Crystal record: Ti2HfSnS8 (C222)

This crystal was modelled from TiSnO4 (I-4m2) by replacing O by S, then replacing 50% of the Sn by Hf in an ordered pattern.

Structure relaxed by PBE in the program GPAW. Also run on that structure: the hybrid PBE0 (VASP) and rSCAN (VASP). Relaxed separately: the machine-learned potential PET-OMAD-S.

Computing times, on virtual CPUs of a shared server
Method | k-points | One run
PBE (GPAW) | 3×4×4 | 2.7 min on 2 CPUs
rSCAN (VASP) | 3×4×4 | not given
PBE0 (VASP) | 2×2×2 | not given
PET-OMAD-S | n/a | under 1 s on 1 CPU
One run is the wall time to compute the 12-atom cell from scratch, at fixed geometry with those k-points, plus any analysis of its bands, orbitals and charges, which differs between methods.

A machine-learned potential finds that this structure, once disturbed, distorts and gains at least 19 meV per atom. The PBE0 k-mesh misses a band edge, which was reached by a step of 0.23 eV along the PBE bands. The formation energy's elemental references include the S8 molecule.

The crystal is orthorhombic, C222 (No. 21), with a = 7.054 Å, b = 11.518 Å, c = 7.012 Å. Its sites are S 8l (0.241, 0.0446, 0.748), 4g (0, 0.2210, 0), 4h (0, 0.2853, 1/2); Ti 4k (1/4, 3/4, 0.239); Hf 2a (0, 0, 0); Sn 2c (0, 1/2, 1/2). Hf has 6 S at 2.51 to 2.55 Å; Ti has 6 S at 2.37 to 2.58 Å; Sn has 6 S at 2.47 to 2.57 Å.

At 0 K, PET-OMAD-S finds it unstable, with imaginary vibration at the zone centre (down to 103i cm⁻¹).

Band gap (eV): PBE gives 0.31, PBE0 gives 1.81, rSCAN gives 0.46
Formation energy (eV/atom): PBE gives −0.966, PET-OMAD-S gives −0.996
Volume per atom (Å³): PBE gives 23.74, PET-OMAD-S gives 22.45

In PBE the gap is direct in this ordered cell; the valence edge is mainly S p; the conduction edge is mainly Ti d.